Relaxed structures: Ba3In2P4

In Ba3In2P4, a fraction x of the P atoms was replaced by As. Every composition used one cell of 18 atoms with 8 of these sites, and the atoms and the lattice relaxed.

Ba3In2P4 (C2/c), relaxed in r2SCAN+D4:
{"group": "C2/c", "cell": {"a": 14.021, "b": 10.883, "c": 7.098, "beta": 90.27}, "sites": [["Ba", "4e", 0, 0.0991, 0.25], ["Ba", "8f", 0.1228, 0.3705, 0.5449], ["In", "8f", 0.2036, 0.1223, 0.9156], ["P", "8f", 0.1164, 0.3251, 0.0262], ["P", "8f", 0.1581, 0.0851, 0.5686]]}

Ba6In4AsP7 (P1), relaxed in PBEsol:
18
Lattice="6.9645 -5.4008 0.0252 6.9773 5.4173 0.0145 -0.0192 -0.007 7.0351" pbc="T T T"
As 8.528 -1.849 0.236
Ba 8.695 1.436 0.334
P 2.191 -0.93 0.472
In 11.135 -1.308 0.638
Ba 6.945 -4.363 1.801
In 2.833 -1.33 2.929
P 11.74 -0.94 3.105
Ba 5.249 1.388 3.214
P 5.344 -1.895 3.345
P 8.576 1.896 3.732
Ba 8.672 -1.382 3.822
P 2.192 0.936 3.981
In 11.091 1.33 4.153
Ba 6.972 4.351 5.291
In 2.838 1.309 6.436
P 11.74 0.949 6.611
Ba 5.21 -1.396 6.721
P 5.352 1.883 6.852

Ba6In4AsP7 (P1), relaxed in r2SCAN+D4:
18
Lattice="7.0332 -5.4512 0.0044 7.0451 5.4664 -0.0039 -0.0394 -0.0054 7.1069" pbc="T T T"
As 8.63 -1.875 0.202
Ba 8.776 1.454 0.309
P 2.221 -0.92 0.493
In 11.239 -1.316 0.606
Ba 7.01 -4.395 1.797
In 2.855 -1.338 2.957
P 11.837 -0.927 3.079
Ba 5.294 1.41 3.236
P 5.369 -1.92 3.373
P 8.667 1.921 3.738
Ba 8.743 -1.404 3.835
P 2.213 0.925 4.039
In 11.187 1.338 4.157
Ba 7.024 4.386 5.326
In 2.848 1.317 6.5
P 11.826 0.937 6.622
Ba 5.247 -1.416 6.78
P 5.366 1.911 6.918

Ba3In2As2P2 (C2), relaxed in PBEsol:
{"group": "C2", "cell": {"a": 14.066, "b": 10.924, "c": 7.105, "beta": 90.26}, "sites": [["As", "4c", 0.1127, 0.6725, 0.725], ["As", "4c", 0.1567, 0.0887, 0.685], ["Ba", "2a", 0, 0.0979, 0], ["Ba", "2b", 0, 0.9016, 0.5], ["Ba", "4c", 0.1227, 0.6285, 0.2081], ["Ba", "4c", 0.1243, 0.3725, 0.703], ["In", "4c", 0.2016, 0.1232, 0.3272], ["In", "4c", 0.2057, 0.8768, 0.8428], ["P", "4c", 0.1155, 0.3254, 0.2178], ["P", "4c", 0.1569, 0.9127, 0.1864]]}

Ba3In2As2P2 (C2), relaxed in r2SCAN+D4:
{"group": "C2", "cell": {"a": 14.194, "b": 11.022, "c": 7.18, "beta": 90.09}, "sites": [["As", "4c", 0.114, 0.3268, 0.7735], ["As", "4c", 0.1574, 0.9132, 0.8181], ["Ba", "2a", 0, 0.099, 0], ["Ba", "2b", 0, 0.9014, 0.5], ["Ba", "4c", 0.1225, 0.3707, 0.2918], ["Ba", "4c", 0.1241, 0.6283, 0.7965], ["In", "4c", 0.2018, 0.8773, 0.1732], ["In", "4c", 0.2056, 0.1227, 0.6585], ["P", "4c", 0.1169, 0.6754, 0.2804], ["P", "4c", 0.1576, 0.0853, 0.3171]]}

Ba3In2As3P (C2), relaxed in PBEsol:
{"group": "C2", "cell": {"a": 14.169, "b": 10.994, "c": 7.125, "beta": 90.19}, "sites": [["As", "4c", 0.1128, 0.3264, 0.216], ["As", "4c", 0.1129, 0.673, 0.7252], ["As", "4c", 0.1564, 0.0886, 0.6854], ["Ba", "2a", 0, 0.0921, 0], ["Ba", "2b", 0, 0.9024, 0.5], ["Ba", "4c", 0.1234, 0.6311, 0.21], ["Ba", "4c", 0.1255, 0.3726, 0.7086], ["In", "4c", 0.2031, 0.1209, 0.3287], ["In", "4c", 0.2036, 0.8775, 0.843], ["P", "4c", 0.1567, 0.9125, 0.1876]]}

Ba3In2As3P (C2), relaxed in r2SCAN+D4:
{"group": "C2", "cell": {"a": 14.297, "b": 11.09, "c": 7.197, "beta": 90.14}, "sites": [["As", "4c", 0.1142, 0.6743, 0.2817], ["As", "4c", 0.1143, 0.3263, 0.7733], ["As", "4c", 0.1571, 0.9133, 0.8176], ["Ba", "2a", 0, 0.0981, 0], ["Ba", "2b", 0, 0.9064, 0.5], ["Ba", "4c", 0.1231, 0.3684, 0.2899], ["Ba", "4c", 0.1251, 0.6283, 0.7912], ["In", "4c", 0.2031, 0.8796, 0.1716], ["In", "4c", 0.2036, 0.122, 0.6582], ["P", "4c", 0.1573, 0.0856, 0.3159]]}

Ba3In2As4 (C2/c), relaxed in PBEsol:
{"group": "C2/c", "cell": {"a": 14.233, "b": 11.068, "c": 7.18, "beta": 90.59}, "sites": [["As", "8f", 0.1129, 0.3273, 0.4706], ["As", "8f", 0.1561, 0.0892, 0.937], ["Ba", "4e", 0, 0.0976, 0.25], ["Ba", "8f", 0.1236, 0.3726, 0.9575], ["In", "8f", 0.2038, 0.1235, 0.5847]]}

Ba3In2As4 (C2/c), relaxed in r2SCAN+D4:
{"group": "C2/c", "cell": {"a": 14.353, "b": 11.161, "c": 7.256, "beta": 90.2}, "sites": [["As", "8f", 0.1143, 0.3266, 0.4727], ["As", "8f", 0.1567, 0.0872, 0.9338], ["Ba", "4e", 0, 0.0984, 0.25], ["Ba", "8f", 0.1234, 0.3718, 0.9575], ["In", "8f", 0.2037, 0.123, 0.5841]]}
